Relaxed structures: TlGaTi2S6

In TlGaTi2S6, every Ga atom was replaced by Al, Sc or In. Each began in the structure of TlGaTi2S6, and the atoms and the lattice relaxed within its symmetry.

TlGaTi2S6 (Pmm2), relaxed in PBEsol (Quantum ESPRESSO):
{"group": "Pmm2", "cell": {"a": 4.772, "b": 9.148, "c": 5.51}, "sites": [["Ga", "1b", 0, 0.5, 0.6057], ["S", "1c", 0.5, 0, 0.5322], ["S", "1d", 0.5, 0.5, 0.5901], ["S", "2g", 0, 0.2622, 0.5281], ["S", "2h", 0.5, 0.2381, 0.0302], ["Ti", "2h", 0.5, 0.2414, 0.4135], ["Tl", "1a", 0, 0, 0.948]]}

TlInTi2S6 (Pmm2), held on the lattice of TlGaTi2S6, relaxed in PBEsol (Quantum ESPRESSO):
{"group": "Pmm2", "cell": {"a": 4.772, "b": 9.149, "c": 5.509}, "sites": [["In", "1b", 0, 0.5, 0.7098], ["S", "1c", 0.5, 0, 0.5153], ["S", "1d", 0.5, 0.5, 0.5682], ["S", "2g", 0, 0.2531, 0.5254], ["S", "2h", 0.5, 0.2499, 0.0207], ["Ti", "2h", 0.5, 0.2413, 0.4068], ["Tl", "1a", 0, 0, 0.9206]]}
